Relaxed structures: PtAlF6

In PtAlF6, every Pt atom was replaced by Ni or Pd. Each began in the structure of PtAlF6, and the atoms and the lattice relaxed within its symmetry.

PtAlF6 (C2/m), relaxed in vdW-DF3-opt2 (Quantum ESPRESSO):
{"group": "C2/m", "cell": {"a": 5.006, "b": 8.327, "c": 4.979, "beta": 106.33}, "sites": [["Al", "2d", 0, 0.5, 0.5], ["F", "4i", 0.2244, 0.5, 0.2824], ["F", "8j", 0.2331, 0.3509, 0.7389], ["Pt", "2a", 0, 0, 0]]}

PtAlF6 (C2/m), relaxed in vdW-DF-cx (SIESTA):
{"group": "C2/m", "cell": {"a": 5.014, "b": 8.295, "c": 4.983, "beta": 106.29}, "sites": [["Al", "2d", 0, 0.5, 0.5], ["F", "4i", 0.2271, 0.5, 0.2833], ["F", "8j", 0.2344, 0.3488, 0.7422], ["Pt", "2a", 0, 0, 0]]}

NiAlF6 (C2/m), spin-polarized, relaxed in rVV10 (our DFT code) (doubtful: two programs disagree under rVV10):
{"group": "C2/m", "cell": {"a": 4.722, "b": 8.404, "c": 4.725, "beta": 105.78}, "sites": [["Al", "2d", 0, 0.5, 0.5], ["F", "4i", 0.2336, 0.5, 0.2637], ["F", "8j", 0.2466, 0.1441, 0.2492], ["Ni", "2a", 0, 0, 0]]}

PdAlF6 (C2/m), relaxed in rVV10 (our DFT code) (doubtful: two programs disagree under rVV10):
{"group": "C2/m", "cell": {"a": 4.956, "b": 8.357, "c": 4.945, "beta": 105.85}, "sites": [["Al", "2d", 0, 0.5, 0.5], ["F", "4i", 0.2274, 0.5, 0.2786], ["F", "8j", 0.2333, 0.3505, 0.7378], ["Pd", "2a", 0, 0, 0]]}

PdAlF6 (C2/m), relaxed in vdW-DF3-opt2 (Quantum ESPRESSO):
{"group": "C2/m", "cell": {"a": 4.93, "b": 8.362, "c": 4.921, "beta": 105.92}, "sites": [["Al", "2d", 0, 0.5, 0.5], ["F", "4i", 0.2279, 0.5, 0.2772], ["F", "8j", 0.2345, 0.3513, 0.7383], ["Pd", "2a", 0, 0, 0]]}

PdAlF6 (C2/m), relaxed in vdW-DF-cx (SIESTA):
{"group": "C2/m", "cell": {"a": 4.931, "b": 8.303, "c": 4.92, "beta": 105.85}, "sites": [["Al", "2d", 0, 0.5, 0.5], ["F", "4i", 0.2302, 0.5, 0.2768], ["F", "8j", 0.2366, 0.3493, 0.7412], ["Pd", "2a", 0, 0, 0]]}

NiAlF6 (C2/m), held on the lattice of PtAlF6, spin-polarized, relaxed in r2SCAN+rVV10 (our DFT code) (doubtful: two programs disagree under rVV10):
{"group": "C2/m", "cell": {"a": 4.974, "b": 8.177, "c": 4.919, "beta": 106.52}, "sites": [["Al", "2d", 0, 0.5, 0.5], ["F", "4i", 0.2236, 0.5, 0.2736], ["F", "8j", 0.2412, 0.1414, 0.2426], ["Ni", "2a", 0, 0, 0]]}

NiAlF6 (C2/m), held on the lattice of PtAlF6, spin-polarized, relaxed in rVV10 (our DFT code) (doubtful: two programs disagree under rVV10):
{"group": "C2/m", "cell": {"a": 5.045, "b": 8.321, "c": 5.013, "beta": 106.27}, "sites": [["Al", "2d", 0, 0.5, 0.5], ["F", "4i", 0.2224, 0.5, 0.2751], ["F", "8j", 0.2415, 0.1412, 0.2434], ["Ni", "2a", 0, 0, 0]]}
